Crystal record: LaNiGa (P21/c)

The starting structure is Materials Project mp-1102982.

VASP relaxed the atoms and the lattice in PBE, with PBE PAW potentials (Ni_pv, Ga_d, La), a 520 eV cutoff, Gaussian smearing of 0.1 eV and 5×4×4 k-points along the computed cell's own vectors. The spins are collinear and spin–orbit coupling is left out, so no moment has an orbital part. An atom's moment is the part within a sphere round it, so the atoms' moments needn't add up to the cell's.

Computing times, on virtual CPUs of a shared Intel Xeon server
Method | k-points | Work | Runs | Total CPU time
PBE (VASP) | 5×4×4 | 1 cell of 12 atoms, relaxed | 8 | 9.7 h
A total includes any relaxation, mostly from another method's geometry, and further runs for band edges, spin states, other properties or references, whose cells and meshes can differ.

The PBE formation energy is against the pure elements, each relaxed by the same method, and has no fitted corrections. In a test on known compounds, such values lay typically 0.05 eV per atom from measured enthalpies, and over 0.18 in one case of ten. It doesn't show whether the crystal is stable against other compounds.

The crystal is monoclinic (P21/c). Its 12-atom cell in fractional coordinates:
a, b, c = 6.092, 6.369, 7.802 Å; α, β, γ = 90°, 123.99°, 90°
Ni 0.8651 0.0936 0.3237
Ni 0.1349 0.5936 0.1763
Ni 0.1349 0.9064 0.6763
Ni 0.8651 0.4064 0.8237
Ga 0.2434 0.8662 0.4223
Ga 0.7566 0.3662 0.0777
Ga 0.7566 0.1338 0.5777
Ga 0.2434 0.6338 0.9223
La 0.7161 0.8538 0.919
La 0.2839 0.3538 0.581
La 0.2839 0.1462 0.081
La 0.7161 0.6462 0.419

Spin moments in μB, in the same order of atoms:
PBE: 0.00 0.00 0.00 0.00 0.00 0.00 0.00 0.00 0.00 0.00 0.00 0.00

Property | Method and value
Net spin moment of the 12-atom cell | PBE gives 0.00 μB
Formation energy | PBE gives −0.586 eV/atom
Volume | PBE gives 20.92 Å³ per atom

In PBE the state given has no atom with a moment of 0.1 μB or more, and no gap or one of under 0.1 eV. Its spins started with sizes of 1.5 μB on Ni. The crystal was first relaxed from a start with parallel spins, and two other patterns of signs were then tried at that geometry. Both ended with much the same moments as the first. An order that wasn't tried may lie lower. The relaxation kept the symmetry of the atoms and their starting spins. Any distortions of under 0.02 Å were then averaged out.